Computed properties of CaAl2S4 (I-4)

This crystal was derived from CdAl2S4 (I-4) by replacing Cd by Ca.

How was it computed?
VASP relaxed the cell in PBEsol, with PBE PAW potentials (Al, S, Ca_sv), a 450 eV cutoff, Gaussian smearing of 0.02 eV. A copy was also relaxed with the machine-learned potential PET-OMat-S and r2SCAN (GPAW).

Computing times, on virtual CPUs of a shared server
Method | k-points | One run
PBEsol (VASP) | 6×6×6 | not given
r2SCAN (GPAW) | 6×6×6 | 3.7 min on 4 CPUs
PET-OMat-S | n/a | under 1 s on 1 CPU
One run is the wall time to compute the 7-atom cell from scratch, at fixed geometry with those k-points, plus any analysis of its bands, orbitals and charges, which differs between methods.

The cell's proportions changed by 48% as it relaxed. The formation energy's elemental references include the S8 molecule.

Where are the atoms?
The crystal is tetragonal (I-4). Its primitive cell in JSON:
{"lattice_angstrom": [[-3.1405, 3.1405, 3.9044], [3.1405, -3.1405, 3.9044], [3.1405, 3.1405, -3.9044]], "species": ["Al", "Al", "S", "S", "S", "S", "Ca"], "fractional": [[0.75, 0.25, 0.5], [0.5, 0.5, 0.0], [0.5701, 0.1438, 0.0246], [0.1192, 0.5455, 0.9754], [0.8562, 0.8808, 0.4264], [0.4545, 0.4299, 0.5736], [0.0, 0.0, 0.0]]}

What is known of its stability?
At 0 K, PBEsol finds no imaginary vibration at the zone centre, though PET-OMat-S finds it unstable, with imaginary vibration in a supercell of 56 atoms (down to 49i cm⁻¹).

What does the calculation predict?
Property | Method and value
Band gap (eV) | PBEsol gives 3.85, r2SCAN gives 4.58
Formation energy (eV/atom) | PBEsol gives −1.385, PET-OMat-S gives −1.382
Volume per atom (Å³) | PBEsol gives 22.00, PET-OMat-S gives 23.98, r2SCAN gives 23.15
Mean static permittivity | PBEsol gives 10.0

In PBEsol the valence edge is mainly S p.